Relaxed structures: CrPtSe4

In CrPtSe4, every Cr atom was replaced by Ti, V or W. Each began in the structure of CrPtSe4, and the atoms and the lattice relaxed within its symmetry.

VPtSe4 (P-3m1), spin-polarized, unstable to distortion according to a learned potential, relaxed in rev-vdW-DF2 (VASP):
{"group": "P-3m1", "cell": {"a": 3.635, "c": 10.89}, "sites": [["Pt", "1a", 0, 0, 0], ["Se", "2d", "1/3", "2/3", 0.1262], ["Se", "2d", "1/3", "2/3", 0.6316], ["V", "1b", 0, 0, 0.5]]}

WPtSe4 (P-3m1), unstable to distortion according to a learned potential, relaxed in rev-vdW-DF2 (VASP):
{"group": "P-3m1", "cell": {"a": 3.568, "c": 11.659}, "sites": [["Pt", "1a", 0, 0, 0], ["Se", "2d", "1/3", "2/3", 0.1215], ["Se", "2d", "1/3", "2/3", 0.6345], ["W", "1b", 0, 0, 0.5]]}

TiPtSe4 (P-3m1), held on the lattice of CrPtSe4, relaxed in rev-vdW-DF2 (VASP):
{"group": "P-3m1", "cell": {"a": 3.679, "c": 10.5}, "sites": [["Pt", "1a", 0, 0, 0], ["Se", "2d", "1/3", "2/3", 0.1266], ["Se", "2d", "1/3", "2/3", 0.6397], ["Ti", "1b", 0, 0, 0.5]]}
